Trigonal Au2SnBi from first principles

Au2SnBi was derived from Au2SnBi (Pmmn) by rearranging the Sn and Bi atoms into a pattern of space group Cm, then relaxing it anew from a structure of space group R-3m.

VASP relaxed the cell in r2SCAN, with PBE PAW potentials (Sn_d, Au, Bi_d), a 450 eV cutoff, Gaussian smearing of 0.1 eV. A copy was also relaxed with PBEsol (VASP).

Computing times, on virtual CPUs of a shared Intel Xeon server
Method | k-points | One run
r2SCAN (VASP) | 10×10×10 | not given
r2SCAN (GPAW) | 10×10×10 | 8.2 min on 4 CPUs
PBEsol (VASP) | 10×10×10 | not given
rMS-RPBEl (VASP) | 10×10×10 | not given
One run is the wall time to compute the 4-atom cell from scratch, at fixed geometry with those k-points, plus any analysis of its bands, orbitals and charges, which differs between methods.

A machine-learned potential finds that this structure, once disturbed, distorts and gains at least 31 meV per atom. The Fermi velocity is from interpolated bands, which at times puts it 10 to 20% too low. The density of states is a broadened average over interpolated bands, and can be 20% or more from the value at the Fermi level itself. In r2SCAN another structure, of space group Pmmn, lies 35 meV/atom lower.

data_Au2SnBi
_symmetry_space_group_name_H-M 'R-3m'
_symmetry_Int_Tables_number 166
_cell_length_a 4.112
_cell_length_b 4.112
_cell_length_c 19.843
_cell_angle_alpha 90
_cell_angle_beta 90
_cell_angle_gamma 120
loop_
_atom_site_label
_atom_site_fract_x
_atom_site_fract_y
_atom_site_fract_z
Sn1 0 0 0
Au1 0 0 0.2559
Bi1 0 0 0.5

Method | Formation energy (eV/atom) | Volume per atom (Å³) | Density of states at E_F (states/eV per atom) | Mean Fermi velocity (10⁵ m/s)
r2SCAN | −0.044 | 24.21 | 0.41 | 10.8
PBEsol | −0.081 | 23.60 | 0.42 | 10.6

It has no band gap in r2SCAN. The machine-learned potential PET-OMat-S has no result, as it relaxes the crystal to another structure.